Relaxed structures: MgBe2P2

Films of MgBe2P2 with (11-20) faces were cut to different thicknesses. Each has the bulk's composition, and bare surfaces. The in-plane lattice was held at the bulk's, and all atoms relaxed.

The (11-20) surface of MgBe2P2 (P-3m1), 5.4 Å film, relaxed in HSE06:
15
Lattice="6.1963 0 0 0 6.2941 0 0 0 16.6258" pbc="T T F"
P 1.7 1.089 6.387
P 4.497 5.205 6.387
Mg 0 3.147 6.638
Be 3.766 0.875 6.742
Be 2.43 5.419 6.742
Mg 0 0 8.313
Be 2.286 2.001 8.313
P 4.539 2.154 8.313
P 1.658 4.14 8.313
Be 3.91 4.293 8.313
Be 3.766 0.875 9.884
Be 2.43 5.419 9.884
Mg 0 3.147 9.987
P 1.7 1.089 10.239
P 4.497 5.205 10.239

The (11-20) surface of MgBe2P2 (P-3m1), 5.4 Å film, relaxed in PBEsol:
15
Lattice="6.179 0 0 0 6.2803 0 0 0 16.6258" pbc="T T F"
P 1.686 1.083 6.384
P 4.493 5.197 6.384
Mg 0 3.14 6.631
Be 3.754 0.878 6.742
Be 2.425 5.402 6.742
Mg 0 0 8.313
Be 2.282 1.991 8.313
P 4.523 2.154 8.313
P 1.656 4.126 8.313
Be 3.897 4.289 8.313
Be 3.754 0.878 9.884
Be 2.425 5.402 9.884
Mg 0 3.14 9.995
P 1.686 1.083 10.242
P 4.493 5.197 10.242

The (11-20) surface of MgBe2P2 (P-3m1), 5.4 Å film, relaxed in r2SCAN:
15
Lattice="6.2039 0 0 0 6.3122 0 0 0 16.6258" pbc="T T F"
P 1.701 1.096 6.388
P 4.503 5.216 6.388
Mg 0 3.156 6.639
Be 3.77 0.874 6.733
Be 2.434 5.438 6.733
Mg 0 0 8.313
Be 2.295 2.017 8.313
P 4.548 2.149 8.313
P 1.656 4.163 8.313
Be 3.909 4.295 8.313
Be 3.77 0.874 9.893
Be 2.434 5.438 9.893
Mg 0 3.156 9.987
P 1.701 1.096 10.237
P 4.503 5.216 10.237

The (11-20) surface of MgBe2P2 (P-3m1), 7.3 Å film, relaxed in HSE06:
20
Lattice="6.1963 0 0 0 6.2941 0 0 0 18.4386" pbc="T T F"
P 1.702 1.094 6.383
P 4.494 5.2 6.383
Mg 0 3.147 6.727
Be 3.761 0.881 6.782
Be 2.435 5.413 6.782
Mg 0 0 8.073
Be 2.32 2.09 8.247
Be 3.876 4.205 8.247
P 4.544 2.111 8.335
P 1.652 4.184 8.335
P 1.652 1.037 10.104
P 4.544 5.258 10.104
Be 3.876 1.057 10.192
Be 2.32 5.237 10.192
Mg 0 3.147 10.366
Mg 0 0 11.712
Be 2.435 2.266 11.656
Be 3.761 4.028 11.656
P 4.494 2.053 12.056
P 1.702 4.241 12.056

The (11-20) surface of MgBe2P2 (P-3m1), 7.3 Å film, relaxed in PBEsol:
20
Lattice="6.179 0 0 0 6.2803 0 0 0 18.4386" pbc="T T F"
P 1.696 1.092 6.386
P 4.483 5.188 6.386
Mg 0 3.14 6.72
Be 3.755 0.881 6.791
Be 2.424 5.399 6.791
Mg 0 0 8.086
Be 2.323 2.087 8.25
Be 3.856 4.193 8.25
P 4.537 2.109 8.347
P 1.642 4.172 8.347
P 1.642 1.032 10.092
P 4.537 5.249 10.092
Be 3.856 1.053 10.189
Be 2.323 5.227 10.189
Mg 0 3.14 10.352
Be 2.424 2.259 11.648
Be 3.755 4.021 11.648
Mg 0 0 11.718
P 4.483 2.048 12.053
P 1.696 4.232 12.053

The (11-20) surface of MgBe2P2 (P-3m1), 7.3 Å film, relaxed in r2SCAN:
20
Lattice="6.2039 0 0 0 6.3122 0 0 0 18.4386" pbc="T T F"
P 1.702 1.098 6.383
P 4.502 5.214 6.383
Mg 0 3.156 6.722
Be 3.764 0.881 6.773
Be 2.44 5.431 6.773
Mg 0 0 8.075
Be 2.327 2.101 8.242
Be 3.877 4.211 8.242
P 4.552 2.112 8.33
P 1.652 4.201 8.33
P 1.652 1.044 10.109
P 4.552 5.268 10.109
Be 3.877 1.055 10.197
Be 2.327 5.257 10.197
Mg 0 3.156 10.364
Mg 0 0 11.716
Be 2.44 2.275 11.665
Be 3.764 4.037 11.665
P 4.502 2.058 12.055
P 1.702 4.254 12.055

The (11-20) surface of MgBe2P2 (P-3m1), 9.1 Å film, relaxed in HSE06:
25
Lattice="6.1963 0 0 0 6.2941 0 0 0 20.2515" pbc="T T F"
P 1.699 1.091 6.39
P 4.498 5.203 6.39
Mg 0 3.147 6.681
Be 3.761 0.88 6.766
Be 2.435 5.415 6.766
Mg 0 0 8.138
Be 2.308 2.055 8.28
P 4.542 2.124 8.312
P 1.654 4.171 8.312
Be 3.888 4.24 8.28
Be 3.872 1.017 10.126
P 1.66 1.051 10.126
Mg 0 3.147 10.126
P 4.536 5.243 10.126
Be 2.325 5.277 10.126
P 4.542 2.124 11.94
P 1.654 4.171 11.94
Be 2.308 2.055 11.971
Be 3.888 4.24 11.971
Mg 0 0 12.113
Be 3.761 0.88 13.485
Be 2.435 5.415 13.485
Mg 0 3.147 13.571
P 1.699 1.091 13.862
P 4.498 5.203 13.862

The (11-20) surface of MgBe2P2 (P-3m1), 9.1 Å film, relaxed in PBEsol:
25
Lattice="6.179 0 0 0 6.2803 0 0 0 20.2515" pbc="T T F"
P 1.689 1.088 6.394
P 4.49 5.192 6.394
Mg 0 3.14 6.678
Be 3.752 0.881 6.773
Be 2.427 5.399 6.773
Mg 0 0 8.151
Be 2.305 2.049 8.286
P 4.529 2.121 8.322
P 1.65 4.16 8.322
Be 3.874 4.231 8.286
P 1.645 1.045 10.126
Be 3.849 1.016 10.126
Mg 0 3.14 10.126
P 4.534 5.236 10.126
Be 2.33 5.264 10.126
P 4.529 2.121 11.93
P 1.65 4.16 11.93
Be 2.305 2.049 11.966
Be 3.874 4.231 11.966
Mg 0 0 12.101
Be 3.752 0.881 13.479
Be 2.427 5.399 13.479
Mg 0 3.14 13.573
P 1.689 1.088 13.858
P 4.49 5.192 13.858

The (11-20) surface of MgBe2P2 (P-3m1), 9.1 Å film, relaxed in r2SCAN:
25
Lattice="6.2039 0 0 0 6.3122 0 0 0 20.2515" pbc="T T F"
P 1.699 1.095 6.387
P 4.505 5.217 6.387
Mg 0 3.156 6.675
Be 3.764 0.88 6.754
Be 2.44 5.432 6.754
Mg 0 0 8.134
Be 2.315 2.065 8.275
P 4.551 2.124 8.305
P 1.653 4.188 8.305
Be 3.889 4.247 8.275
Be 3.872 1.017 10.126
P 1.661 1.057 10.126
Mg 0 3.156 10.126
Be 2.332 5.295 10.126
P 4.543 5.255 10.126
P 4.551 2.124 11.946
P 1.653 4.188 11.946
Be 2.315 2.065 11.977
Be 3.889 4.247 11.977
Mg 0 0 12.117
Be 3.764 0.88 13.497
Be 2.44 5.432 13.497
Mg 0 3.156 13.577
P 1.699 1.095 13.865
P 4.505 5.217 13.865

The (11-20) surface of MgBe2P2 (P-3m1), 10.9 Å film, relaxed in HSE06:
30
Lattice="6.1963 0 0 0 6.2941 0 0 0 22.0644" pbc="T T F"
P 1.702 1.094 6.389
P 4.495 5.201 6.389
Mg 0 3.147 6.692
Be 3.763 0.88 6.772
Be 2.434 5.414 6.772
Mg 0 0 8.11
Be 2.313 2.068 8.27
P 4.545 2.118 8.32
P 1.651 4.176 8.32
Be 3.883 4.227 8.27
P 1.66 1.052 10.111
P 4.537 5.243 10.111
Be 3.874 1.034 10.157
Mg 0 3.147 10.188
Be 2.322 5.261 10.157
Mg 0 0 11.876
Be 2.322 2.113 11.908
Be 3.874 4.181 11.908
P 4.537 2.096 11.954
P 1.66 4.199 11.954
P 1.651 1.029 13.745
P 4.545 5.265 13.745
Be 3.883 1.08 13.794
Be 2.313 5.215 13.794
Mg 0 3.147 13.954
Be 2.434 2.267 15.292
Be 3.763 4.027 15.292
Mg 0 0 15.372
P 4.495 2.054 15.676
P 1.702 4.241 15.676

The (11-20) surface of MgBe2P2 (P-3m1), 10.9 Å film, relaxed in PBEsol:
30
Lattice="6.179 0 0 0 6.2803 0 0 0 22.0644" pbc="T T F"
P 1.693 1.092 6.397
P 4.486 5.189 6.397
Mg 0 3.14 6.691
Be 3.755 0.88 6.783
Be 2.424 5.4 6.783
Mg 0 0 8.126
Be 2.314 2.065 8.278
P 4.535 2.115 8.333
P 1.644 4.166 8.333
Be 3.865 4.216 8.278
P 1.649 1.048 10.111
P 4.53 5.232 10.111
Be 3.857 1.031 10.16
Mg 0 3.14 10.187
Be 2.322 5.249 10.16
Mg 0 0 11.878
Be 2.322 2.109 11.904
Be 3.857 4.171 11.904
P 4.53 2.092 11.953
P 1.649 4.188 11.953
P 1.644 1.025 13.731
P 4.535 5.255 13.731
Be 3.865 1.075 13.786
Be 2.314 5.205 13.786
Mg 0 3.14 13.938
Be 2.424 2.26 15.281
Be 3.755 4.02 15.281
Mg 0 0 15.374
P 4.486 2.048 15.667
P 1.693 4.232 15.667

The (11-20) surface of MgBe2P2 (P-3m1), 10.9 Å film, relaxed in r2SCAN:
30
Lattice="6.2039 0 0 0 6.3122 0 0 0 22.0644" pbc="T T F"
P 1.702 1.098 6.384
P 4.502 5.215 6.384
Mg 0 3.156 6.684
Be 3.766 0.88 6.758
Be 2.438 5.432 6.758
Mg 0 0 8.105
Be 2.32 2.078 8.262
P 4.553 2.119 8.31
P 1.651 4.193 8.31
Be 3.884 4.234 8.262
P 1.659 1.056 10.109
P 4.545 5.256 10.109
Be 3.875 1.035 10.156
Mg 0 3.156 10.183
Be 2.329 5.278 10.156
Mg 0 0 11.881
Be 2.329 2.121 11.909
Be 3.875 4.191 11.909
P 4.545 2.1 11.955
P 1.659 4.212 11.955
P 1.651 1.037 13.754
Be 3.884 1.078 13.802
Be 2.32 5.234 13.802
P 4.553 5.276 13.754
Mg 0 3.156 13.96
Be 2.438 2.276 15.306
Be 3.766 4.036 15.306
Mg 0 0 15.381
P 4.502 2.059 15.681
P 1.702 4.254 15.681
